Relaxed structures: SbI3

In SbI3, a fraction x of the Sb atoms was replaced by As. Every composition used one cell of 8 atoms with 2 of these sites, and the atoms and the lattice relaxed.

SbI3 (R-3), relaxed in LDA (CP2K):
{"group": "R-3", "cell": {"a": 7.348, "c": 19.977}, "sites": [["I", "18f", 0, 0.6695, 0.7449], ["Sb", "6c", 0, 0, 0.1672]]}

SbAsI6 (R3), relaxed in LDA (CP2K):
{"group": "R3", "cell": {"a": 7.203, "c": 19.75}, "sites": [["As", "3a", 0, 0, 0.8319], ["I", "9b", 0.0021, 0.6829, 0.92], ["I", "9b", 0.0214, 0.3445, 0.4138], ["Sb", "3a", 0, 0, 0.1667]]}

AsI3 (R-3), relaxed in PBE+D3(BJ) (VASP):
{"group": "R-3", "cell": {"a": 7.079, "c": 19.998}, "sites": [["As", "6c", 0, 0, 0.1692], ["I", "18f", 0.0027, 0.6596, 0.4164]]}

AsI3 (R-3), relaxed in LDA (CP2K):
{"group": "R-3", "cell": {"a": 7.026, "c": 19.684}, "sites": [["As", "6c", 0, 0, 0.1678], ["I", "18f", 0.0025, 0.6593, 0.4156]]}
